Monoclinic Mo2Ru2CN from first principles

The starting structure is that of Mo2N (R-3m), with 1/2 of the Mo replaced by Ru and 1/2 of the N replaced by C in one ordered arrangement.

How was it computed?
Structure relaxed by r2SCAN in our DFT code. Relaxed separately: the hybrid HSE06 (our DFT code).

Computing times, on virtual CPUs of a shared AMD EPYC server
Method | k-points | One run
r2SCAN (our DFT code) | 8×12×7 | 92 s on 1 CPU
r2SCAN+SOC (our DFT code) | 8×12×7 | 99 s on 2 CPUs
HSE06 (our DFT code) | 7×10×6 | 64 s on 4 CPUs
HISS (our DFT code) | 7×10×6 | 67 s on 4 CPUs
One run is the wall time to compute the 6-atom cell from scratch, at fixed geometry with those k-points, plus any analysis of its bands, orbitals and charges, which differs between methods.

The formation energy's elemental references include diamond-cubic C. The plasma energy is the unscreened one, from the bands' slopes on the Fermi surface, which was sampled on a fine grid of its own, and not on the k-mesh. It is not the plasmon's energy, which is shifted by transitions between bands. Among metals that have been measured, Drude fits to optical data mostly come within 10% of such values for simple and noble metals. They are up to about 40% lower for transition metals and their compounds, and lower still for strongly correlated ones. The mean over directions is a root mean square. The resistivity is only the part that phonons cause in a perfect, ordered crystal, by the Boltzmann equation with harmonic phonons and no thermal expansion. In tests, half of 74 compounds measured 1.1 to 2 times r2SCAN's value, or 1.2 to 2.1 times PBEsol's, in part from their defects. A quarter measured more, carbides often several times as much, and a few about a third less than was computed. The mean over directions is the inverse of the mean conductivity, and is near a polycrystal's value. HSE06 tends to make a metal's bands too wide and its moments too large, so a GGA is often nearer to measurement.

Where are the atoms?
{"space_group": "Pm (No. 6)", "abc_angstrom": [4.919, 2.905, 5.12], "angles": [90, 109.36, 90], "sites": [["C", "1b", 0.5143, 0.5, 0.9952], ["N", "1a", 0.0061, 0, 0.011], ["Mo", "1a", 0.2397, 0, 0.7296], ["Mo", "1b", 0.2598, 0.5, 0.2795], ["Ru", "1a", 0.7462, 0, 0.2718], ["Ru", "1b", 0.7339, 0.5, 0.7129]]}

What is known of its stability?
At 0 K, r2SCAN finds no imaginary vibration in a supercell of 180 atoms. In r2SCAN it is unstable against its elements.

What does the calculation predict?
Property | Method and value
Formation energy (eV/atom) | r2SCAN gives 0.054, HSE06 gives 0.096
Volume per atom (Å³) | r2SCAN gives 11.50, HSE06 gives 11.25
Resistivity from phonons at 300 K (mean over directions), in μΩ cm | r2SCAN gives 51.7
Drude plasma energy (mean over directions), in eV | r2SCAN gives 3.15

It has no band gap in r2SCAN, and the states at the Fermi level are mainly Ru d and Mo d. It has none in HSE06 or HISS either. VdW-DF2 in the program VASP disagrees on the volume per atom, giving 12.82 Å³. Local-orbital LDA in the program SIESTA disagrees on the formation energy, giving −0.135 eV/atom.